Computed properties of In2B3N3P2 (Cm)

This crystal was derived from Al2B3N3P2 (Cm; itself made from BN by substitution) by replacing Al by In.

Structure relaxed by r2SCAN in the program VASP. Relaxed separately: PBE (VASP) and the machine-learned potential PET-OMat-S.

Computing times, on virtual CPUs of a shared server
Method | k-points | One run
r2SCAN (VASP) | 8×8×8 | not given
r2SCAN (GPAW) | 8×8×8 | 38 min on 8 CPUs
PBE (VASP) | 8×8×8 | not given
PET-OMat-S | n/a | under 1 s on 1 CPU
One run is the wall time to compute the 10-atom cell from scratch, at fixed geometry with those k-points, plus any analysis of its bands, orbitals and charges, which differs between methods.

A machine-learned potential finds that this structure, once disturbed, distorts and gains at least 101 meV per atom. The formation energy's elemental references include orthorhombic P.

{"space_group": "Cm (No. 8)", "abc_angstrom": [10.013, 3.243, 7.899], "angles": [90, 113.57, 90], "sites": [["B", "2a", 0.9992, 0, 0.9848], ["B", "2a", 0.2203, 0, 0.8271], ["B", "2a", 0.4151, 0, 0.6772], ["N", "2a", 0.9905, 0, 0.1681], ["N", "2a", 0.1583, 0, 0.9925], ["N", "2a", 0.3953, 0, 0.8626], ["In", "2a", 0.5766, 0, 0.367], ["In", "2a", 0.7761, 0, 0.1628], ["P", "2a", 0.6172, 0, 0.6948], ["P", "2a", 0.8514, 0, 0.5132]]}

Property | r2SCAN | PBE | PET-OMat-S
Band gap (eV) | 0.91 | 0.56 | n/a
Formation energy (eV/atom) | −0.154 | −0.039 | −0.083
Volume per atom (Å³) | 11.75 | 11.91 | 11.90
Harmonic-mean electron mass (m_e) | 0.494 | n/a | n/a
Harmonic-mean hole mass (m_e) | n/a | 0.66 | n/a

In r2SCAN the gap is indirect.

At 0 K, PET-OMat-S finds it unstable, with imaginary vibration at the zone centre (down to 381i cm⁻¹).